Relaxed structures: FeCo3Ge

Films of FeCo3Ge were cut with (001), (010) or (110) faces. Each has the bulk's composition, and bare surfaces. Indices refer to the conventional cell of the ordered crystal (Cmcm). The in-plane lattice was held at the bulk's, and all atoms relaxed.

FeCo3Ge (Cmcm), spin-polarized, relaxed in PBEsol:
{"group": "Cmcm", "cell": {"a": 3.956, "b": 14.115, "c": 3.963}, "sites": [["Co", "4c", 0, 0.053, 0.25], ["Co", "4c", 0, 0.25, 0.25], ["Co", "4c", 0, 0.4468, 0.25], ["Fe", "4c", 0, 0.1455, 0.75], ["Ge", "4c", 0, 0.349, 0.75]]}

The (001) surface of FeCo3Ge (Cmcm), 7.9 Å film, spin-polarized, relaxed in PBEsol:
20
Lattice="7.3293 0.0003 0 -1.0675 3.8087 0 0 0 18.9435" pbc="T T F"
Ge 1.535 2.484 6.325
Fe 4.25 3.245 6.446
Co 0.712 0.2 6.588
Co 3.379 0.947 6.602
Co 6.112 1.713 6.68
Co 2.856 2.854 8.446
Co 5.548 3.609 8.446
Fe 2.003 0.561 8.488
Ge 4.708 1.32 8.504
Co 0.2 2.11 8.497
Co 6.062 1.699 10.447
Ge 1.554 2.489 10.439
Co 0.714 0.2 10.498
Co 3.406 0.955 10.497
Fe 4.259 3.248 10.456
Co 0.15 2.096 12.264
Co 2.883 2.862 12.342
Co 5.55 3.609 12.355
Fe 2.012 0.564 12.497
Ge 4.727 1.325 12.618

The (010) surface of FeCo3Ge (Cmcm), 14.1 Å film, spin-polarized, relaxed in PBEsol:
20
Lattice="3.9627 0 0 0 3.9555 0 0 0 25.6187" pbc="T T F"
Co 2.972 0 6.568
Co 0.991 1.978 6.566
Fe 0.991 0 7.787
Ge 2.972 1.978 7.843
Co 2.972 0 9.295
Co 0.991 1.978 9.294
Ge 0.991 0 10.671
Fe 2.972 1.978 10.735
Co 2.972 0 12.066
Co 0.991 1.978 12.064
Co 0.991 0 13.553
Co 2.972 1.978 13.555
Ge 2.972 0 14.948
Fe 0.991 1.978 14.883
Co 0.991 0 16.323
Co 2.972 1.978 16.325
Fe 2.972 0 17.831
Ge 0.991 1.978 17.776
Co 0.991 0 19.051
Co 2.972 1.978 19.053

The (010) surface of FeCo3Ge (Cmcm), 14.1 Å film, spin-polarized, relaxed in r2SCAN:
20
Lattice="4.0093 0 0 0 4.0034 0 0 0 25.6187" pbc="T T F"
Co 3.007 0 6.502
Co 1.002 2.002 6.5
Fe 1.002 0 7.778
Ge 3.007 2.002 7.811
Co 3.007 0 9.286
Co 1.002 2.002 9.282
Ge 1.002 0 10.653
Fe 3.007 2.002 10.689
Co 3.007 0 12.106
Co 1.002 2.002 12.098
Co 1.002 0 13.513
Co 3.007 2.002 13.52
Fe 1.002 2.002 14.929
Ge 3.007 0 14.966
Co 1.002 0 16.333
Co 3.007 2.002 16.336
Fe 3.007 0 17.841
Ge 1.002 2.002 17.808
Co 1.002 0 19.117
Co 3.007 2.002 19.119

The (110) surface of FeCo3Ge (Cmcm), 7.6 Å film, spin-polarized, relaxed in PBEsol:
20
Lattice="3.9627 0 0 0 7.3293 0 0 0 20.2139" pbc="T T F"
Co 0.991 0.243 6.734
Ge 2.972 1.729 6.786
Co 0.991 2.892 7.478
Fe 2.972 4.296 7.512
Co 2.972 6.905 8.005
Co 0.991 5.566 8.097
Fe 0.991 0.881 8.836
Co 2.972 2.389 9.145
Ge 0.991 3.735 9.732
Co 2.972 5.117 9.744
Ge 2.972 0.391 10.482
Co 0.991 6.338 10.47
Co 0.991 1.737 11.069
Fe 2.972 3.245 11.377
Co 2.972 5.89 12.117
Co 0.991 4.55 12.208
Co 2.972 1.234 12.736
Fe 0.991 7.159 12.702
Ge 0.991 2.397 13.428
Co 2.972 3.883 13.479

The (110) surface of FeCo3Ge (Cmcm), 7.6 Å film, spin-polarized, relaxed in r2SCAN:
20
Lattice="4.0093 0 0 0 7.411 0 0 0 20.2139" pbc="T T F"
Co 1.002 0.159 6.641
Ge 3.007 1.642 6.705
Co 1.002 2.872 7.296
Fe 3.007 4.307 7.569
Co 1.002 5.617 8.046
Co 3.007 6.993 8.237
Fe 1.002 0.978 8.809
Co 3.007 2.377 9.114
Ge 1.002 3.714 9.593
Co 3.007 5.126 9.873
Co 1.002 6.457 10.341
Ge 3.007 0.458 10.621
Co 1.002 1.795 11.1
Fe 3.007 3.195 11.405
Co 1.002 4.59 11.977
Co 3.007 5.966 12.168
Fe 1.002 7.277 12.645
Co 3.007 1.301 12.918
Ge 1.002 2.531 13.509
Co 3.007 4.013 13.573
